Magnetic moments of LiTl2FeF6 (Fm-3m)

The starting structure is that of NaTl2GaF6 (Fm-3m), with Ga replaced by Fe, and Na replaced by Li.

VASP relaxed the atoms and the lattice in PBE+U, with PBE PAW potentials (Li_sv, F, Fe_pv, Tl_d), a 520 eV cutoff, Gaussian smearing of 0.05 eV, U = 5.3 eV on Fe d and 4×4×3 k-points along the computed cell's own vectors. r2SCAN was run once at that geometry, with no U, from the same starting spins. The spins are collinear and spin–orbit coupling is left out, so no moment has an orbital part. An atom's moment is the part within a sphere round it, so the atoms' moments needn't add up to the cell's. In a test, such moments on V to Ni lay typically 0.2 to 0.4 μB from measured ordered moments. In a test, a search of spin orders like the one below ended with antiparallel spins for three in four known antiferromagnets, and with parallel ones for seven in eight ferromagnets.

Computing times, on virtual CPUs of a shared Intel Xeon server
Method | k-points | Work | Runs | Total CPU time
PBE+U (VASP) | 4×4×3 | 1 cell of 20 atoms, relaxed | 7 | 1.9 h
r2SCAN (VASP) | 4×4×3 | 1 cell of 20 atoms, fixed geometry | 1 | 47 min
A total includes any relaxation, mostly from another method's geometry, and further runs for band edges, spin states, other properties or references, whose cells and meshes can differ.

The PBE+U formation energy is against the pure elements, each relaxed by the same method but with no U on Fe. It includes the fitted corrections of Wang et al. (2021) that the Materials Project uses: −0.462 eV for each F and −2.256 eV for each Fe. In a test on known compounds, such values lay typically 0.05 eV per atom from measured enthalpies, and over 0.18 in one case of ten. It doesn't show whether the crystal is stable against other compounds.

Property | Method and value
Net spin moment of the 20-atom cell | PBE+U gives 0.00 μB, r2SCAN gives 0.00 μB
Formation energy | PBE+U gives −2.542 eV/atom
Volume | PBE+U gives 14.77 Å³ per atom

In PBE+U the state given has antiparallel spins that cancel, and a gap at the computed k-points. Its spins started with sizes of 5 μB on Fe. The cell was doubled to hold this order. The crystal was first relaxed from a start with parallel spins, and two other patterns of signs were then tried at that geometry. The lower lay 1 meV per atom of Fe below the first state, so it was relaxed in its turn and is the one given. The first had parallel spins, with a net moment of 10.00 μB for this cell. So small a difference leaves the true order open. The relaxation kept the symmetry of the atoms and their starting spins. Any distortions of under 0.02 Å were then averaged out.

The crystal is cubic (Fm-3m). Its 20-atom cell in JSON:
{"lattice_angstrom": [[0.0, 4.1957, 4.1957], [0.0, -4.1957, 4.1957], [8.3914, 0.0, 0.0]], "species": ["Li", "Li", "F", "F", "F", "F", "F", "F", "F", "F", "F", "F", "F", "F", "Fe", "Fe", "Tl", "Tl", "Tl", "Tl"], "fractional": [[0.0, 0.0, 0.5], [0.5, 0.5, 0.0], [0.0, 0.0, 0.7638], [0.7362, 0.2638, 0.5], [0.2638, 0.7362, 0.5], [0.2638, 0.2638, 0.5], [0.7362, 0.7362, 0.5], [0.0, 0.0, 0.2362], [0.5, 0.5, 0.2638], [0.2362, 0.7638, 0.0], [0.7638, 0.2362, 0.0], [0.7638, 0.7638, 0.0], [0.2362, 0.2362, 0.0], [0.5, 0.5, 0.7362], [0.0, 0.0, 0.0], [0.5, 0.5, 0.5], [0.5, 0.0, 0.25], [0.5, 0.0, 0.75], [0.0, 0.5, 0.75], [0.0, 0.5, 0.25]]}

Spin moments in μB, in the same order of atoms:
PBE+U: 0.00 0.00 0.08 −0.08 −0.08 −0.08 −0.08 0.08 −0.08 0.08 0.08 0.08 0.08 −0.08 4.42 −4.42 0.00 0.00 0.00 0.00
r2SCAN: 0.00 0.00 0.10 −0.10 −0.10 −0.10 −0.10 0.10 −0.10 0.10 0.10 0.10 0.10 −0.10 4.27 −4.27 0.00 0.00 0.00 0.00